Relaxed structures: NbWMo2Te8

In NbWMo2Te8, one Te atom in 32 (site 4 of 4) was replaced by As, Sb or I. All runs used one cell of 48 atoms, in which the atoms and the lattice relaxed.

NbWMo2Te8 (P-6m2), relaxed in BEEF-vdW (VASP):
{"group": "P-6m2", "cell": {"a": 3.601, "c": 29.15}, "sites": [["Mo", "2i", "2/3", "1/3", 0.2505], ["Nb", "1a", 0, 0, 0], ["Te", "2g", 0, 0, 0.1887], ["Te", "2g", 0, 0, 0.3124], ["Te", "2i", "2/3", "1/3", 0.0647], ["Te", "2i", "2/3", "1/3", 0.438], ["W", "1b", 0, 0, 0.5]]}

As substituting for Te (site 4 of 4) in NbWMo2Te8 (P-6m2), 1 in 32, relaxed in r2SCAN+rVV10 (our DFT code):
{"group": "P3m1", "cell": {"a": 7.15, "c": 27.994}, "sites": [["As", "1a", 0, 0, 0.4402], ["Mo", "1a", 0, 0, 0.2527], ["Mo", "1a", 0, 0, 0.7488], ["Mo", "3d", 0.0003, 0.5001, 0.7488], ["Mo", "3d", 0.5003, 0.0006, 0.2532], ["Nb", "1b", "1/3", "2/3", 0.0008], ["Nb", "3d", 0.3229, 0.1614, 0.0008], ["Te", "1a", 0, 0, 0.0694], ["Te", "1a", 0, 0, 0.5632], ["Te", "1a", 0, 0, 0.9323], ["Te", "1b", "1/3", "2/3", 0.1896], ["Te", "1b", "1/3", "2/3", 0.3164], ["Te", "1b", "1/3", "2/3", 0.685], ["Te", "1b", "1/3", "2/3", 0.8125], ["Te", "3d", 0.3312, 0.1656, 0.3167], ["Te", "3d", 0.3334, 0.1667, 0.8124], ["Te", "3d", 0.3336, 0.1668, 0.6851], ["Te", "3d", 0.3341, 0.1671, 0.1893], ["Te", "3d", 0.5001, 0.0003, 0.5596], ["Te", "3d", 0.5004, 0.0008, 0.0667], ["Te", "3d", 0.5005, 0.0009, 0.935], ["Te", "3d", 0.5011, 0.0022, 0.4337], ["W", "1b", "1/3", "2/3", 0.4962], ["W", "3d", 0.3205, 0.1603, 0.4962]]}

As substituting for Te (site 4 of 4) in NbWMo2Te8 (P-6m2), 1 in 32, relaxed in rVV10 (our DFT code):
{"group": "P3m1", "cell": {"a": 7.258, "c": 28.107}, "sites": [["As", "1a", 0, 0, 0.4397], ["Mo", "1a", 0, 0, 0.2522], ["Mo", "1a", 0, 0, 0.7487], ["Mo", "3d", 0.0004, 0.5002, 0.7488], ["Mo", "3d", 0.5003, 0.0006, 0.2528], ["Nb", "1b", "1/3", "2/3", 0.0006], ["Nb", "3d", 0.3266, 0.1633, 0.0007], ["Te", "1a", 0, 0, 0.0693], ["Te", "1a", 0, 0, 0.5648], ["Te", "1a", 0, 0, 0.9321], ["Te", "1b", "1/3", "2/3", 0.1883], ["Te", "1b", "1/3", "2/3", 0.3168], ["Te", "1b", "1/3", "2/3", 0.6841], ["Te", "1b", "1/3", "2/3", 0.8134], ["Te", "3d", 0.3312, 0.1656, 0.3171], ["Te", "3d", 0.3334, 0.1667, 0.8132], ["Te", "3d", 0.3337, 0.1669, 0.6843], ["Te", "3d", 0.3341, 0.167, 0.1881], ["Te", "3d", 0.5002, 0.0004, 0.5611], ["Te", "3d", 0.5003, 0.0007, 0.0675], ["Te", "3d", 0.5004, 0.0008, 0.9338], ["Te", "3d", 0.501, 0.0021, 0.4335], ["W", "1b", "1/3", "2/3", 0.4969], ["W", "3d", 0.3202, 0.1601, 0.4969]]}

As substituting for Te (site 4 of 4) in NbWMo2Te8 (P-6m2), 1 in 32, relaxed in BEEF-vdW (VASP):
{"group": "P3m1", "cell": {"a": 7.195, "c": 28.908}, "sites": [["As", "1a", 0, 0, 0.4406], ["Mo", "1a", 0, 0, 0.2527], ["Mo", "1a", 0, 0, 0.749], ["Mo", "3d", 0.0002, 0.5001, 0.7491], ["Mo", "3d", 0.5003, 0.0005, 0.2531], ["Nb", "1b", "1/3", "2/3", 0.0008], ["Nb", "3d", 0.3299, 0.1649, 0.0008], ["Te", "1a", 0, 0, 0.0668], ["Te", "1a", 0, 0, 0.5621], ["Te", "1a", 0, 0, 0.9349], ["Te", "1b", "1/3", "2/3", 0.1907], ["Te", "1b", "1/3", "2/3", 0.3152], ["Te", "1b", "1/3", "2/3", 0.6865], ["Te", "1b", "1/3", "2/3", 0.8115], ["Te", "3d", 0.3317, 0.1658, 0.3154], ["Te", "3d", 0.3333, 0.1666, 0.8114], ["Te", "3d", 0.3336, 0.1668, 0.6866], ["Te", "3d", 0.3339, 0.1669, 0.1905], ["Te", "3d", 0.5001, 0.0002, 0.0659], ["Te", "3d", 0.5001, 0.0002, 0.5583], ["Te", "3d", 0.5001, 0.0003, 0.9358], ["Te", "3d", 0.5011, 0.0022, 0.4346], ["W", "1b", "1/3", "2/3", 0.4961], ["W", "3d", 0.3197, 0.1599, 0.4962]]}

Sb substituting for Te (site 4 of 4) in NbWMo2Te8 (P-6m2), 1 in 32, relaxed in r2SCAN+rVV10 (our DFT code):
{"group": "P3m1", "cell": {"a": 7.167, "c": 27.947}, "sites": [["Mo", "1a", 0, 0, 0.253], ["Mo", "1a", 0, 0, 0.7484], ["Mo", "3d", 0.0001, 0.5, 0.7483], ["Mo", "3d", 0.5002, 0.0004, 0.2533], ["Nb", "1b", "1/3", "2/3", 0.0007], ["Nb", "3d", 0.3228, 0.1614, 0.0007], ["Sb", "1a", 0, 0, 0.4331], ["Te", "1a", 0, 0, 0.0692], ["Te", "1a", 0, 0, 0.5614], ["Te", "1a", 0, 0, 0.9322], ["Te", "1b", "1/3", "2/3", 0.1896], ["Te", "1b", "1/3", "2/3", 0.3165], ["Te", "1b", "1/3", "2/3", 0.6847], ["Te", "1b", "1/3", "2/3", 0.812], ["Te", "3d", 0.0009, 0.5004, 0.5616], ["Te", "3d", 0.3319, 0.1659, 0.3166], ["Te", "3d", 0.3333, 0.1666, 0.6847], ["Te", "3d", 0.3335, 0.1668, 0.812], ["Te", "3d", 0.3338, 0.1669, 0.1894], ["Te", "3d", 0.5003, 0.0007, 0.9349], ["Te", "3d", 0.5004, 0.0008, 0.0666], ["Te", "3d", 0.5004, 0.0009, 0.4346], ["W", "1b", "1/3", "2/3", 0.4976], ["W", "3d", 0.3323, 0.1661, 0.4978]]}

Sb substituting for Te (site 4 of 4) in NbWMo2Te8 (P-6m2), 1 in 32, relaxed in rVV10 (our DFT code):
{"group": "P3m1", "cell": {"a": 7.275, "c": 28.087}, "sites": [["Mo", "1a", 0, 0, 0.2524], ["Mo", "1a", 0, 0, 0.7484], ["Mo", "3d", 0.5, 0, 0.7484], ["Mo", "3d", 0.5001, 0.0002, 0.2526], ["Nb", "1b", "1/3", "2/3", 0.0004], ["Nb", "3d", 0.3293, 0.1646, 0.0005], ["Sb", "1a", 0, 0, 0.4327], ["Te", "1a", 0, 0, 0.0685], ["Te", "1a", 0, 0, 0.5631], ["Te", "1a", 0, 0, 0.9325], ["Te", "1b", "1/3", "2/3", 0.1881], ["Te", "1b", "1/3", "2/3", 0.3167], ["Te", "1b", "1/3", "2/3", 0.684], ["Te", "1b", "1/3", "2/3", 0.8129], ["Te", "3d", 0.0006, 0.5003, 0.5631], ["Te", "3d", 0.3321, 0.166, 0.3168], ["Te", "3d", 0.3333, 0.1667, 0.684], ["Te", "3d", 0.3334, 0.1667, 0.8128], ["Te", "3d", 0.3337, 0.1668, 0.1881], ["Te", "3d", 0.5002, 0.0003, 0.0674], ["Te", "3d", 0.5003, 0.0006, 0.9335], ["Te", "3d", 0.5004, 0.0009, 0.4346], ["W", "1b", "1/3", "2/3", 0.4985], ["W", "3d", 0.3315, 0.1657, 0.4986]]}

Sb substituting for Te (site 4 of 4) in NbWMo2Te8 (P-6m2), 1 in 32, relaxed in BEEF-vdW (VASP):
{"group": "P3m1", "cell": {"a": 7.208, "c": 28.924}, "sites": [["Mo", "1a", 0, 0, 0.2526], ["Mo", "1a", 0, 0, 0.7493], ["Mo", "3d", 0.0001, 0.5, 0.7494], ["Mo", "3d", 0.5001, 0.0002, 0.2527], ["Nb", "1b", "1/3", "2/3", 0.0006], ["Nb", "3d", 0.3293, 0.1646, 0.0006], ["Sb", "1a", 0, 0, 0.4329], ["Te", "1a", 0, 0, 0.0666], ["Te", "1a", 0, 0, 0.5606], ["Te", "1a", 0, 0, 0.9348], ["Te", "1b", "1/3", "2/3", 0.1903], ["Te", "1b", "1/3", "2/3", 0.3148], ["Te", "1b", "1/3", "2/3", 0.6869], ["Te", "1b", "1/3", "2/3", 0.8117], ["Te", "3d", 0.0006, 0.5003, 0.5598], ["Te", "3d", 0.3326, 0.1663, 0.3149], ["Te", "3d", 0.3333, 0.1667, 0.8116], ["Te", "3d", 0.3334, 0.1667, 0.687], ["Te", "3d", 0.3335, 0.1667, 0.1903], ["Te", "3d", 0.5001, 0.0003, 0.0656], ["Te", "3d", 0.5002, 0.0003, 0.9358], ["Te", "3d", 0.5005, 0.001, 0.4355], ["W", "1b", "1/3", "2/3", 0.4972], ["W", "3d", 0.3291, 0.1645, 0.4975]]}

I substituting for Te (site 4 of 4) in NbWMo2Te8 (P-6m2), 1 in 32, relaxed in r2SCAN+rVV10 (our DFT code):
{"group": "P3m1", "cell": {"a": 7.165, "c": 28.107}, "sites": [["I", "1a", 0, 0, 0.437], ["Mo", "1a", 0, 0, 0.2502], ["Mo", "1a", 0, 0, 0.7499], ["Mo", "3d", 0.0001, 0.5001, 0.2503], ["Mo", "3d", 0.5, 0, 0.7498], ["Nb", "1b", "1/3", "2/3", 0.0001], ["Nb", "3d", 0.3197, 0.1598, 0.0001], ["Te", "1a", 0, 0, 0.0688], ["Te", "1a", 0, 0, 0.5618], ["Te", "1a", 0, 0, 0.9315], ["Te", "1b", "1/3", "2/3", 0.1867], ["Te", "1b", "1/3", "2/3", 0.3134], ["Te", "1b", "1/3", "2/3", 0.6867], ["Te", "1b", "1/3", "2/3", 0.8134], ["Te", "3d", 0.0018, 0.5009, 0.4359], ["Te", "3d", 0.333, 0.1665, 0.3133], ["Te", "3d", 0.3332, 0.1666, 0.6867], ["Te", "3d", 0.3336, 0.1668, 0.8133], ["Te", "3d", 0.3337, 0.1669, 0.1867], ["Te", "3d", 0.5001, 0.0003, 0.5639], ["Te", "3d", 0.5006, 0.0011, 0.0652], ["Te", "3d", 0.5006, 0.0011, 0.935], ["W", "1b", "1/3", "2/3", 0.5], ["W", "3d", 0.3439, 0.1719, 0.4998]]}

I substituting for Te (site 4 of 4) in NbWMo2Te8 (P-6m2), 1 in 32, relaxed in rVV10 (our DFT code):
{"group": "P3m1", "cell": {"a": 7.271, "c": 28.264}, "sites": [["I", "1a", 0, 0, 0.4364], ["Mo", "1a", 0, 0, 0.2504], ["Mo", "1a", 0, 0, 0.7496], ["Mo", "3d", 0.0002, 0.5001, 0.2506], ["Mo", "3d", 0.5, 0.0001, 0.7495], ["Nb", "1b", "1/3", "2/3", 0.0001], ["Nb", "3d", 0.3222, 0.1611, 0.0001], ["Te", "1a", 0, 0, 0.069], ["Te", "1a", 0, 0, 0.5623], ["Te", "1a", 0, 0, 0.9312], ["Te", "1b", "1/3", "2/3", 0.1861], ["Te", "1b", "1/3", "2/3", 0.3144], ["Te", "1b", "1/3", "2/3", 0.6857], ["Te", "1b", "1/3", "2/3", 0.8139], ["Te", "3d", 0.0001, 0.5, 0.565], ["Te", "3d", 0.0019, 0.501, 0.435], ["Te", "3d", 0.333, 0.1665, 0.3143], ["Te", "3d", 0.3331, 0.1666, 0.6857], ["Te", "3d", 0.3336, 0.1668, 0.8138], ["Te", "3d", 0.3337, 0.1669, 0.1862], ["Te", "3d", 0.5005, 0.0009, 0.0661], ["Te", "3d", 0.5005, 0.001, 0.9341], ["W", "1b", "1/3", "2/3", 0.5001], ["W", "3d", 0.3457, 0.1729, 0.5]]}

I substituting for Te (site 4 of 4) in NbWMo2Te8 (P-6m2), 1 in 32, relaxed in BEEF-vdW (VASP):
{"group": "P3m1", "cell": {"a": 7.212, "c": 28.974}, "sites": [["I", "1a", 0, 0, 0.4386], ["Mo", "1a", 0, 0, 0.25], ["Mo", "1a", 0, 0, 0.75], ["Mo", "3d", 0.0001, 0.5001, 0.2501], ["Mo", "3d", 0.5, 0.0001, 0.75], ["Nb", "1b", "1/3", "2/3", 0.0001], ["Nb", "3d", 0.3252, 0.1626, 0.0001], ["Te", "1a", 0, 0, 0.0665], ["Te", "1a", 0, 0, 0.5605], ["Te", "1a", 0, 0, 0.9337], ["Te", "1b", "1/3", "2/3", 0.1876], ["Te", "1b", "1/3", "2/3", 0.312], ["Te", "1b", "1/3", "2/3", 0.688], ["Te", "1b", "1/3", "2/3", 0.8124], ["Te", "3d", 0, 0.5, 0.5631], ["Te", "3d", 0.002, 0.501, 0.4368], ["Te", "3d", 0.3331, 0.1665, 0.312], ["Te", "3d", 0.3332, 0.1666, 0.688], ["Te", "3d", 0.3335, 0.1667, 0.8124], ["Te", "3d", 0.3336, 0.1668, 0.1876], ["Te", "3d", 0.5003, 0.0006, 0.0645], ["Te", "3d", 0.5003, 0.0006, 0.9357], ["W", "1b", "1/3", "2/3", 0.5001], ["W", "3d", 0.3462, 0.1731, 0.4999]]}
